Crystal record: Ga7N2P3As2 (R3m)

Ga7N2P3As2 was modelled from B7N2P3As2 (R3m; itself made from BN by substitution) by replacing B by Ga.

The geometry is from r2SCAN (VASP, 520 eV cutoff) under symmetry constraints. Values from PBEsol (VASP) and the machine-learned potential PET-OMAD-S follow a separate relaxation.

Computing times, on virtual CPUs of a shared Intel Xeon server
Method | k-points | One run
r2SCAN (VASP) | 8×8×8 | 4.2 min on 16 CPUs
PBEsol (VASP) | 8×8×8 | 2.8 min on 8 CPUs
PET-OMAD-S | n/a | under 1 s on 1 CPU
One run is the wall time to compute the 14-atom cell from scratch, at fixed geometry with those k-points, plus any analysis of its bands, orbitals and charges, which differs between methods.

The formation energy's elemental references include orthorhombic P.

Property | Method and value
Formation energy (eV/atom) | r2SCAN gives −0.298, PBEsol gives −0.209, PET-OMAD-S gives −0.214
Volume per atom (Å³) | r2SCAN gives 18.34, PBEsol gives 18.23, PET-OMAD-S gives 18.17
Bulk modulus (GPa) | PET-OMAD-S gives 86

It has no band gap in r2SCAN. The tight-binding model GFN1-xTB disagrees on the volume per atom, giving 20.24 Å³. mBJ in the program VASP has no result, as it failed a test of convergence.

At 0 K, PET-OMAD-S finds no imaginary vibration in a supercell of 56 atoms.

The crystal is trigonal (R3m). Its primitive cell in fractional coordinates:
a, b, c = 3.727, 3.727, 21.444 Å; α, β, γ = 94.99°, 90°, 120°
Ga 0.9959 0.9917 0.9876
Ga 0.7156 0.4313 0.1469
Ga 0.4355 0.8709 0.3064
Ga 0.1408 0.2816 0.4224
Ga 0.8575 0.715 0.5725
Ga 0.5739 0.1478 0.7217
Ga 0.2793 0.5586 0.8379
N 0.1101 0.2203 0.3304
N 0.2488 0.4976 0.7464
P 0.8209 0.6418 0.4626
P 0.5372 0.0744 0.6116
P 0.9595 0.919 0.8785
As 0.6778 0.3555 0.0333
As 0.3972 0.7945 0.1917